Monoclinic HfPtS3Se from first principles

This crystal was derived from SnPtS3Se (Cm; itself made from SnS2 by substitution) by replacing Sn by Hf.

The geometry is from r2SCAN+rVV10 (our DFT code, 500 eV cutoff) under symmetry constraints. Single-point runs followed with the hybrid HSE06 (our DFT code). Values from rVV10 (our DFT code) follow a separate relaxation.

Computing times, on virtual CPUs of a shared AMD EPYC server
Method | k-points | One run
r2SCAN+rVV10 (our DFT code) | 11×7×11 | 4 min on 1 CPU
rVV10 (our DFT code) | 11×7×11 | 2.5 min on 1 CPU
r2SCAN (our DFT code) | 11×7×11 | 2 min on 1 CPU
TM (VASP) | 11×7×11 | not given
HSE06 (our DFT code) | 6×4×6 | 72 s on 2 CPUs
DSH (our DFT code) | 6×4×6 | 1.8 min on 2 CPUs
RPA@r2SCAN (VASP) | n/a | not given
One run is the wall time to compute the 6-atom cell from scratch, at fixed geometry with those k-points, plus any analysis of its bands, orbitals and charges, which differs between methods. One run of DSH (our DFT code) leaves out the run for its permittivity. The RPA's time for a cell covers about twenty starts of its program, on the primitive cell and several k-meshes, which count as one run.

Spin-orbit coupling is left out of the properties listed below, though the crystal holds Pt. The formation energy's elemental references include the S8 molecule.

data_HfPtS3Se
_symmetry_space_group_name_H-M 'Cm'
_symmetry_Int_Tables_number 8
_cell_length_a 13.417
_cell_length_b 3.603
_cell_length_c 5.996
_cell_angle_alpha 90
_cell_angle_beta 115.67
_cell_angle_gamma 90
loop_
_atom_site_label
_atom_site_fract_x
_atom_site_fract_y
_atom_site_fract_z
S1 0.1337 0 0.4609
S2 0.3781 0 0.0332
S3 0.6023 0 0.9595
Se1 0.8792 0 0.5571
Hf1 0.5096 0 0.4743
Pt1 0.9971 0 0.0151

Property | Method and value
Band gap (eV) | r2SCAN+rVV10 gives 0.49, HSE06 gives 1.09, rVV10 gives 0.22
Formation energy (eV/atom) | r2SCAN+rVV10 gives −1.052, rVV10 gives −0.927
Volume per atom (Å³) | r2SCAN+rVV10 gives 21.77, rVV10 gives 22.21
Bulk modulus (GPa) | rVV10 gives 38
Harmonic-mean electron mass (m_e) | r2SCAN+rVV10 gives 0.449
Shear modulus (GPa) | rVV10 gives 21

In r2SCAN+rVV10 the gap is indirect; the valence edge is mainly Se p and S p; the conduction edge is mainly S p and Pt d.

At 0 K, r2SCAN+rVV10 finds no imaginary vibration at the zone centre. The RPA's numerical error is about 5 meV per atom in a crystal with a clear gap and 15 in one without, or at times three times that, so it doesn't resolve smaller differences. In RPA@r2SCAN (VASP), at the r2SCAN+rVV10 geometry, this crystal's formation energy from the elements is −1.020 eV/atom.